Relaxed structures: Ba3Ag2Sn2

The outermost plane of Sn on both faces of a (001) film of Ba3Ag2Sn2 was replaced by Si, In or Pb. The film has 7 atoms in its cell. They relaxed, at the in-plane lattice that an earlier step gave it.

A (001) film of Ba3Ag2Sn2, about 8 Å thick (on the ordered crystal's own axes), relaxed in PBEsol:
7
Lattice="6.6484 0.0001 0 -1.8252 4.5758 0 0 0 18.5495" pbc="T T F"
Ba 0.694 0.277 6.389
Sn 4.068 1.623 6.733
Ag 5.659 2.257 8.789
Ba 2.243 3.547 9.275
Ag 0.652 0.26 9.761
Sn 2.243 0.895 11.817
Ba 5.617 2.241 12.161

A (001) film of Ba3Ag2Sn2, about 8 Å thick (on the ordered crystal's own axes), relaxed in r2SCAN:
7
Lattice="6.6484 0.0001 0 -1.8252 4.5758 0 0 0 18.5495" pbc="T T F"
Ba 0.696 0.277 6.244
Sn 4.076 1.626 6.661
Ag 5.643 2.251 8.766
Ba 2.243 3.547 9.275
Ag 0.668 0.267 9.783
Sn 2.234 0.891 11.889
Ba 5.615 2.24 12.305

A (001) film of Ba3Ag2Sn2, about 8 Å thick (on the ordered crystal's own axes), with Si for the outermost Sn, relaxed in PBEsol:
7
Lattice="6.6484 0.0001 0 -1.8252 4.5758 0 0 0 18.7738" pbc="T T F"
Ba 0.648 0.258 6.571
Si 4.213 1.68 7.087
Ag 5.665 2.26 8.89
Ba 2.243 3.547 9.387
Ag 0.646 0.258 9.884
Si 2.098 0.837 11.687
Ba 5.663 2.259 12.202

A (001) film of Ba3Ag2Sn2, about 8 Å thick (on the ordered crystal's own axes), with Si for the outermost Sn, relaxed in r2SCAN:
7
Lattice="6.6484 0.0001 0 -1.8252 4.5758 0 0 0 18.7738" pbc="T T F"
Ba 0.652 0.26 6.459
Si 4.228 1.687 7.016
Ag 5.648 2.253 8.868
Ba 2.243 3.547 9.387
Ag 0.663 0.265 9.906
Si 2.083 0.831 11.758
Ba 5.659 2.257 12.315

A (001) film of Ba3Ag2Sn2, about 8 Å thick (on the ordered crystal's own axes), with In for the outermost Sn, relaxed in PBEsol:
7
Lattice="6.6484 0.0001 0 -1.8252 4.5758 0 0 0 18.7738" pbc="T T F"
Ba 0.644 0.257 6.575
In 3.926 1.566 6.894
Ag 5.678 2.265 8.87
Ba 2.243 3.547 9.387
Ag 0.633 0.253 9.903
In 2.385 0.951 11.88
Ba 5.667 2.26 12.199

A (001) film of Ba3Ag2Sn2, about 8 Å thick (on the ordered crystal's own axes), with In for the outermost Sn, relaxed in r2SCAN:
7
Lattice="6.6484 0.0001 0 -1.8252 4.5758 0 0 0 18.7738" pbc="T T F"
Ba 0.754 0.301 6.407
In 4.046 1.614 6.779
Ag 5.685 2.268 8.858
Ba 2.243 3.547 9.387
Ag 0.625 0.249 9.916
In 2.265 0.903 11.995
Ba 5.557 2.216 12.367

A (001) film of Ba3Ag2Sn2, about 8 Å thick (on the ordered crystal's own axes), with Pb for the outermost Sn, relaxed in PBEsol:
7
Lattice="6.6484 0.0001 0 -1.8252 4.5758 0 0 0 18.7738" pbc="T T F"
Ba 0.661 0.264 6.489
Pb 4.004 1.597 6.767
Ag 5.654 2.255 8.902
Ba 2.243 3.547 9.387
Ag 0.656 0.262 9.872
Pb 2.307 0.92 12.007
Ba 5.65 2.254 12.284

A (001) film of Ba3Ag2Sn2, about 8 Å thick (on the ordered crystal's own axes), with Pb for the outermost Sn, relaxed in r2SCAN:
7
Lattice="6.6484 0.0001 0 -1.8252 4.5758 0 0 0 18.7738" pbc="T T F"
Ba 0.658 0.262 6.34
Pb 4.007 1.598 6.695
Ag 5.636 2.248 8.879
Ba 2.243 3.547 9.387
Ag 0.675 0.269 9.895
Pb 2.304 0.919 12.078
Ba 5.653 2.255 12.434
